Hexagonal HfZrNbN3 from first principles

HfZrNbN3 was built from HfZrMoN3 (P63mc; itself made from HfN by substitution) by replacing Mo by Nb.

How was it computed?
Structure relaxed by r2SCAN in our DFT code. Relaxed separately: PBEsol (our DFT code).

Computing times, on virtual CPUs of a shared AMD EPYC server
Method | k-points | One run
r2SCAN (our DFT code) | 12×12×2 | 97 s on 1 CPU
PBEsol (our DFT code) | 12×12×2 | 56 s on 1 CPU
LAK (VASP) | 12×12×2 | not given
OFR2 (VASP) | 12×12×2 | not given
HSE06 (our DFT code) | 11×11×2 | 69 s on 6 CPUs
HISS (our DFT code) | 11×11×2 | 69 s on 6 CPUs
One run is the wall time to compute the 12-atom cell from scratch, at fixed geometry with those k-points, plus any analysis of its bands, orbitals and charges, which differs between methods.

The resistivity is only the part that phonons cause in a perfect, ordered crystal, by the Boltzmann equation with harmonic phonons and no thermal expansion. In tests, half of 74 compounds measured 1.1 to 2 times r2SCAN's value, or 1.2 to 2.1 times PBEsol's, in part from their defects. A quarter measured more, carbides often several times as much, and a few about a third less than was computed. Spin-orbit coupling is left out, and can matter with Hf: in tests with Ta, W, Re, Ir and Pt, leaving it out put the resistivity 4 to 36% low. The mean over directions is the inverse of the mean conductivity, and is near a polycrystal's value.

What does the calculation predict?
Method | Formation energy (eV/atom) | Volume per atom (Å³) | Resistivity from phonons at 300 K (mean over directions), in μΩ cm | Bulk modulus (GPa)
r2SCAN | −1.671 | 11.41 | 44.6 | n/a
PBEsol | −1.669 | 11.18 | 38.8 | 292

It has no band gap in r2SCAN, and the states at the Fermi level are mainly Zr d, Hf d and Nb d. It has none in HSE06 or HISS either.

What is known of its stability?
At 0 K, r2SCAN finds no imaginary vibration in a supercell of 600 atoms.

Where are the atoms?
The crystal is hexagonal (P63mc). Its primitive cell in extended XYZ format, in Å:
12
Lattice="3.096 0 0 -1.548 2.6812 0 0 0 16.4958" pbc="T T T"
N 0 0 0.057
N 0 0 2.726
N 0 0 5.463
N 0 0 8.305
N 0 0 10.974
N 0 0 13.71
Zr 0 1.787 6.841
Zr 1.548 0.894 15.089
Nb 0 1.787 1.381
Nb 1.548 0.894 9.629
Hf 1.548 0.894 4.152
Hf 0 1.787 12.4